Computed properties of LiZrPtIn (P4/nmm)

This crystal was built from LiZrNiIn (F-43m) by rearranging the Zr and In atoms into a pattern of space group P4/nmm, then replacing Ni by Pt.

Method
Our DFT code relaxed the cell in r2SCAN, with our DFT code's soft PAW datasets, plane waves to 500 eV, Gaussian smearing of 0.1 eV. A copy was also relaxed with PBEsol (our DFT code) and the machine-learned potential MACE-MPA-0.

Computing times, on virtual CPUs of a shared AMD EPYC server
Method | k-points | One run
r2SCAN (our DFT code) | 8×8×6 | 58 s on 1 CPU
r2SCAN (VASP) | 8×8×6 | not given
PBEsol (our DFT code) | 8×8×6 | 28 s on 1 CPU
LAK (VASP) | 8×8×6 | not given
mTASK (VASP) | 8×8×6 | not given
HSE06 (our DFT code) | 7×7×5 | 50 s on 6 CPUs
MACE-MPA-0 | n/a | under 1 s on 1 CPU
One run is the wall time to compute the 8-atom cell from scratch, at fixed geometry with those k-points, plus any analysis of its bands, orbitals and charges, which differs between methods.

The density of states is a broadened average over interpolated bands, and can be 20% or more from the value at the Fermi level itself.

Properties
Property | Method and value
Formation energy (eV/atom) | r2SCAN gives −0.718, PBEsol gives −0.643, MACE-MPA-0 gives −0.619
Volume per atom (Å³) | r2SCAN gives 18.46, PBEsol gives 18.02, MACE-MPA-0 gives 18.50
Bulk modulus (GPa) | PBEsol gives 101, MACE-MPA-0 gives 91
Density of states at E_F (states/eV per atom) | r2SCAN gives 0.16, PBEsol gives 0.18
Shear modulus (GPa) | PBEsol gives 43, MACE-MPA-0 gives 34
Debye temperature from elasticity (K) | PBEsol gives 271, MACE-MPA-0 gives 244
Highest phonon at Γ (cm⁻¹) | PBEsol gives 357, MACE-MPA-0 gives 340

It has no band gap in r2SCAN. It has none in HSE06 either.

Stability
At 0 K, PBEsol finds no imaginary vibration at the zone centre.

Structure
The crystal is tetragonal (P4/nmm). Its primitive cell in POSCAR format:
LiZrPtIn
1.0
3.4189 0 -3.4189
-3.4189 0 -3.4189
0 6.3166 0
Li Pt Zr In
2 2 2 2
Direct
0 0 0.04
0.5 0.5 0.46
0 0 0.5454
0.5 0.5 0.9546
0 0.5 0.75
0.5 0 0.75
0.5 0 0.25
0 0.5 0.25